Magnetic moments of TbMnPt (Pmc21)

The starting structure is that of TbPtAl (Pnma), with Al replaced by Mn.

VASP relaxed the atoms and the lattice in PBE, with PBE PAW potentials (Mn_pv, Tb_3, Pt), a 520 eV cutoff, Gaussian smearing of 0.1 eV and 6×4×2 k-points along the computed cell's own vectors. The spins are collinear and spin–orbit coupling is left out, so no moment has an orbital part. An atom's moment is the part within a sphere round it, so the atoms' moments needn't add up to the cell's. In a test, such moments on V to Ni lay typically 0.2 to 0.4 μB from measured ordered moments. In a test, a search of spin orders like the one below ended with antiparallel spins for three in four known antiferromagnets, and with parallel ones for seven in eight ferromagnets.

Computing times, on virtual CPUs of a shared Intel Xeon server
Method | k-points | Work | Runs | Total CPU time
PBE (VASP) | 6×4×2 | 1 cell of 24 atoms, relaxed | 10 | 12 h
A total includes any relaxation, mostly from another method's geometry, and further runs for band edges, spin states, other properties or references, whose cells and meshes can differ.

The relaxed crystal lies within 0.1 Å of the higher symmetry Pnma. In a test of crystals so near a higher symmetry, about one in twenty had stopped over 1 meV per atom short of its minimum. The 4f electrons of Tb are frozen in the core, as in Tb³⁺, so no computed moment includes theirs. By Hund's rules the free ion has 9 μB, from spin and orbit together, and a crystal's field can lower that. The PBE formation energy is against the pure elements, each relaxed by the same method, and has no fitted corrections. In a test on known compounds, such values lay typically 0.05 eV per atom from measured enthalpies, and over 0.18 in one case of ten. It doesn't show whether the crystal is stable against other compounds.

Property | Method and value
Net spin moment of the 24-atom cell, without the 4f electrons of Tb | PBE gives 0.00 μB
Formation energy | PBE gives −0.663 eV/atom
Volume | PBE gives 20.06 Å³ per atom

In PBE the state given has antiparallel spins that cancel, and no gap or one of under 0.1 eV. Its spins started with sizes of 4 μB on Mn. The cell was doubled to hold this order. The crystal was first relaxed from a start with parallel spins, and two other patterns of signs were then tried at that geometry. The lower lay 5 meV per atom of Mn below the first state, so it was relaxed in its turn and is the one given. The first had parallel spins, with a net moment of 30.40 μB for this cell. So small a difference leaves the true order open. The relaxation kept the symmetry of the atoms and their starting spins. Any distortions of under 0.02 Å were then averaged out. The crystal started in the space group Pnma and ended in Pmc21. That change may belong to this one state at 0 K, and need not be seen in a sample.

The crystal is orthorhombic (Pmc21). Its 24-atom cell in extended XYZ format, in Å:
24
Lattice="0 -4.2644 0 -6.9879 0 0 0 0 -16.1596" pbc="T T T"
Mn -6.034 -3.198 -15.646
Mn -2.54 -3.198 -12.634
Mn -0.967 -1.066 -8.612
Mn -4.461 -1.066 -11.588
Mn -6.034 -3.198 -7.566
Mn -2.54 -3.198 -4.554
Mn -0.967 -1.066 -0.532
Mn -4.461 -1.066 -3.508
Tb -6.778 -3.198 -10.624
Tb -3.284 -3.198 -9.576
Tb -0.2 -1.066 -13.602
Tb -3.694 -1.066 -14.677
Tb -6.778 -3.198 -2.544
Tb -3.284 -3.198 -1.496
Tb -0.2 -1.066 -5.522
Tb -3.694 -1.066 -6.597
Pt -5.143 -3.198 -13.035
Pt -1.649 -3.198 -15.244
Pt -1.843 -1.066 -11.192
Pt -5.337 -1.066 -9.007
Pt -5.143 -3.198 -4.956
Pt -1.649 -3.198 -7.164
Pt -1.843 -1.066 -3.112
Pt -5.337 -1.066 -0.927

Spin moments in μB, without the 4f electrons of Tb, in the same order of atoms:
PBE: 3.65 3.65 −3.67 3.67 −3.65 −3.65 3.67 −3.67 −0.02 0.02 −0.09 −0.09 0.02 −0.02 0.09 0.09 0.14 0.14 0.10 −0.10 −0.14 −0.14 −0.10 0.10